Relaxed structures: CeRuSn

Films of CeRuSn with (010) faces were cut to different thicknesses. Each has the bulk's composition, and bare surfaces. The in-plane lattice was held at the bulk's, and all atoms relaxed.

The (010) surface of CeRuSn (C2/m), 4.8 Å film, relaxed in r2SCAN:
12
Lattice="11.5061 0.0742 0 -0.791 4.9398 0 0 0 15.3794" pbc="T T F"
Sn 0.83 1.25 6.133
Sn 9.885 3.764 6.133
Ce 6.985 1.436 6.727
Ce 3.73 3.578 6.727
Ru 3.567 0.582 6.774
Ru 7.148 4.432 6.774
Ru 1.79 1.925 8.605
Ru 8.925 3.089 8.605
Ce 9.878 1.145 8.652
Ce 0.837 3.869 8.652
Sn 4.527 1.257 9.246
Sn 6.188 3.757 9.246

The (010) surface of CeRuSn (C2/m), 4.8 Å film, relaxed in PBEsol:
12
Lattice="11.3532 -0.0005 0 -0.8123 4.9025 0 0 0 15.3794" pbc="T T F"
Sn 0.845 1.244 6.089
Sn 9.696 3.658 6.089
Ru 3.53 0.558 6.809
Ce 6.85 1.406 6.81
Ce 3.691 3.496 6.81
Ru 7.011 4.344 6.809
Ce 9.773 1.044 8.569
Ru 1.74 1.893 8.57
Ru 8.801 3.009 8.57
Ce 0.768 3.858 8.569
Sn 4.425 1.207 9.29
Sn 6.116 3.695 9.29

The (010) surface of CeRuSn (C2/m), 7.1 Å film, relaxed in r2SCAN:
18
Lattice="11.5061 0.0742 0 -0.791 4.9398 0 0 0 17.7588" pbc="T T F"
Sn 0.76 1.293 6.36
Ce 7.207 1.449 6.432
Ce 3.508 3.565 6.432
Sn 9.955 3.721 6.36
Ru 3.44 0.604 6.636
Ru 7.275 4.41 6.636
Ce 9.851 1.081 8.879
Sn 4.655 1.254 8.879
Ru 1.841 1.927 8.879
Ru 8.874 3.087 8.879
Sn 6.06 3.76 8.879
Ce 0.864 3.933 8.879
Ru 3.44 0.604 11.123
Ru 7.275 4.41 11.123
Ce 7.207 1.449 11.327
Ce 3.508 3.565 11.327
Sn 0.76 1.293 11.398
Sn 9.955 3.721 11.398

The (010) surface of CeRuSn (C2/m), 7.1 Å film, relaxed in PBEsol:
18
Lattice="11.3532 -0.0005 0 -0.8123 4.9025 0 0 0 17.7588" pbc="T T F"
Sn 0.738 1.303 6.407
Sn 9.803 3.599 6.407
Ce 7.085 1.428 6.498
Ce 3.456 3.474 6.498
Ru 3.388 0.57 6.66
Ru 7.152 4.332 6.66
Ce 9.697 0.961 8.879
Sn 4.619 1.177 8.879
Ru 1.852 1.906 8.879
Ru 8.689 2.996 8.879
Sn 5.921 3.725 8.879
Ce 0.844 3.941 8.879
Ru 3.388 0.57 11.098
Ru 7.152 4.332 11.098
Ce 7.085 1.428 11.261
Ce 3.456 3.474 11.261
Sn 0.738 1.303 11.352
Sn 9.803 3.599 11.352
